Relaxed structures: MnPTe3

Biaxial strain was applied to MnPTe3 in the (001) plane. Positive strain is tensile. Indices refer to the conventional cell of the ordered crystal (C2/m). The atoms and the rest of the lattice relaxed, so that the only stress is the imposed one.

MnPTe3 (C2/m), spin-polarized, relaxed in rev-vdW-DF2 (VASP):
{"group": "C2/m", "cell": {"a": 7.318, "b": 11.16, "c": 6.853, "beta": 110.6}, "sites": [["Mn", "4g", 0, 0.347, 0], ["P", "4i", 0.0535, 0, 0.1715], ["Te", "4i", 0.1849, 0.5, 0.2794], ["Te", "8j", 0.23, 0.313, 0.7715]]}

MnPTe3 (C2/m), -1% biaxial strain in the (001) plane, spin-polarized, relaxed in rev-vdW-DF2 (VASP):
{"group": "C2/m", "cell": {"a": 7.244, "b": 11.047, "c": 6.912, "beta": 110.6}, "sites": [["Mn", "4g", 0, 0.3488, 0], ["P", "4i", 0.0526, 0, 0.1696], ["Te", "4i", 0.187, 0.5, 0.2814], ["Te", "8j", 0.2284, 0.3119, 0.7714]]}

MnPTe3 (C2/m), -2% biaxial strain in the (001) plane, spin-polarized, relaxed in rev-vdW-DF2 (VASP):
{"group": "C2/m", "cell": {"a": 7.17, "b": 10.936, "c": 6.996, "beta": 110.6}, "sites": [["Mn", "4g", 0, 0.3504, 0], ["P", "4i", 0.0516, 0, 0.1671], ["Te", "4i", 0.1886, 0.5, 0.2827], ["Te", "8j", 0.2268, 0.3109, 0.7715]]}

MnPTe3 (C2/m), -3% biaxial strain in the (001) plane, spin-polarized, relaxed in rev-vdW-DF2 (VASP):
{"group": "C2/m", "cell": {"a": 7.097, "b": 10.824, "c": 7.064, "beta": 110.54}, "sites": [["Mn", "4g", 0, 0.352, 0], ["P", "4i", 0.0503, 0, 0.1651], ["Te", "4i", 0.1896, 0.5, 0.2841], ["Te", "8j", 0.2253, 0.3099, 0.7716]]}

MnPTe3 (C2/m), -3% biaxial strain in the (001) plane, other dimensions held, spin-polarized, relaxed in rev-vdW-DF2 (VASP):
{"group": "C2/m", "cell": {"a": 7.097, "b": 10.824, "c": 6.829, "beta": 110.02}, "sites": [["Mn", "4g", 0, 0.352, 0], ["P", "4i", 0.0492, 0, 0.1698], ["Te", "4i", 0.1883, 0.5, 0.2894], ["Te", "8j", 0.2274, 0.3095, 0.768]]}
